Computed properties of Zn4P3 (R-3m)

Zn4P3 was derived from Sn4P3 (R-3m) by replacing Sn by Zn.

How was it computed?
rev-vdW-DF2: plane-wave DFT (VASP), gave the structure

Computing times, on virtual CPUs of a shared server
Method | k-points | One run
rev-vdW-DF2 (VASP) | 11×11×11 | 2.8 min on 6 CPUs
r2SCAN+rVV10 (VASP) | 11×11×11 | 12 min on 8 CPUs
One run is the wall time to compute the 7-atom cell from scratch, at fixed geometry with those k-points, plus any analysis of its bands, orbitals and charges, which differs between methods.

A machine-learned potential finds that this structure, once disturbed, distorts and gains at least 202 meV per atom. The density of states is a broadened average over interpolated bands, and can be 20% or more from the value at the Fermi level itself. The formation energy's elemental references include orthorhombic P.

Where are the atoms?
data_Zn4P3
_symmetry_space_group_name_H-M 'R-3m'
_symmetry_Int_Tables_number 166
_cell_length_a 3.727
_cell_length_b 3.727
_cell_length_c 29.121
_cell_angle_alpha 90
_cell_angle_beta 90
_cell_angle_gamma 120
loop_
_atom_site_label
_atom_site_fract_x
_atom_site_fract_y
_atom_site_fract_z
P1 0 0 0
P2 0 0 0.434
Zn1 0 0 0.2876
Zn2 0 0 0.1361

What does the calculation predict?
Property | rev-vdW-DF2
Formation energy (eV/atom) | 0.105
Volume per atom (Å³) | 16.68
Density of states at E_F (states/eV per atom) | 0.48

It has no band gap in rev-vdW-DF2, and the states at the Fermi level are mainly P p. Local-orbital LDA in the program CP2K disagrees on the volume per atom, giving 15.48 Å³.

What is known of its stability?
At 0 K, local-orbital LDA in the program CP2K finds it unstable against strain. In rev-vdW-DF2 it is unstable against its elements.